Trigonal W3TeSe8 from first principles

This crystal was built from TeSe2 (R-3m) by replacing 75% of the Te by W in an ordered pattern.

Method
VASP relaxed the cell in r2SCAN+rVV10, with PBE PAW potentials (Se, Te, W_sv), a 450 eV cutoff, Gaussian smearing of 0.1 eV. That geometry also served for PBEsol (GPAW). A copy was also relaxed with rev-vdW-DF2 (VASP).

Computing times, on virtual CPUs of a shared AMD EPYC server
Method | k-points | One run
r2SCAN+rVV10 (VASP) | 5×5×5 | not given
rev-vdW-DF2 (VASP) | 5×5×5 | not given
PBEsol (GPAW) | 5×5×5 | 2.3 min on 2 CPUs
SCAN (VASP) | 5×5×5 | not given
One run is the wall time to compute the 12-atom cell from scratch, at fixed geometry with those k-points, plus any analysis of its bands, orbitals and charges, which differs between methods.

A machine-learned potential finds that this structure, once disturbed, distorts and gains at least 128 meV per atom. The density of states is a broadened average over interpolated bands, and can be 20% or more from the value at the Fermi level itself.

Structure
The crystal is trigonal (R-3m). Its primitive cell in extended XYZ format, in Å:
12
Lattice="0 4.1623 6.201 -3.6047 -2.0812 6.201 3.6047 -2.0812 6.201" pbc="T T T"
Se -1.723 0.995 10.852
Se 1.723 0.995 10.852
Se 0 -1.99 10.852
Se 0 0 4.648
Se 0 0 13.955
Se 0 1.99 7.751
Se -1.723 -0.995 7.751
Se 1.723 -0.995 7.751
Te 0 0 0
W 0 -2.081 6.201
W 1.802 1.041 6.201
W -1.802 1.041 6.201

Properties
Method | Formation energy (eV/atom) | Volume per atom (Å³) | Density of states within 0.4 eV of E_F (states/eV per atom)
r2SCAN+rVV10 | −0.072 | 23.26 | 0.66
rev-vdW-DF2 | −0.036 | 22.77 | 0.73
PBEsol | n/a | n/a | 0.72

It has no band gap in r2SCAN+rVV10, and the states at the Fermi level are mainly W d.